Relaxed structures: SrCaHfZrO6

In SrCaHfZrO6, every Hf atom was replaced by Ti or Sn. Each began in the structure of SrCaHfZrO6, and the atoms and the lattice relaxed within its symmetry.

SrCaHfZrO6 (F-43m), unstable to distortion according to a learned potential, relaxed in PBE (ABINIT):
{"group": "F-43m", "cell": {"a": 8.28}, "sites": [["Ca", "4d", 0.25, 0.25, 0.75], ["Hf", "4a", 0, 0, 0], ["O", "24f", 0, 0, 0.2489], ["Sr", "4c", 0.25, 0.25, 0.25], ["Zr", "4b", 0, 0, 0.5]]}

SrCaSnZrO6 (F-43m), unstable to distortion according to a learned potential, relaxed in PBE (ABINIT):
{"group": "F-43m", "cell": {"a": 8.235}, "sites": [["Ca", "4d", 0.25, 0.25, 0.75], ["O", "24f", 0, 0, 0.2486], ["Sn", "4a", 0, 0, 0], ["Sr", "4c", 0.25, 0.25, 0.25], ["Zr", "4b", 0, 0, 0.5]]}

SrCaTiZrO6 (F-43m), held on the lattice of SrCaHfZrO6, relaxed in PBE (ABINIT):
{"group": "F-43m", "cell": {"a": 8.28}, "sites": [["Ca", "4d", 0.25, 0.25, 0.75], ["O", "24f", 0, 0, 0.2428], ["Sr", "4c", 0.25, 0.25, 0.25], ["Ti", "4a", 0, 0, 0], ["Zr", "4b", 0, 0, 0.5]]}
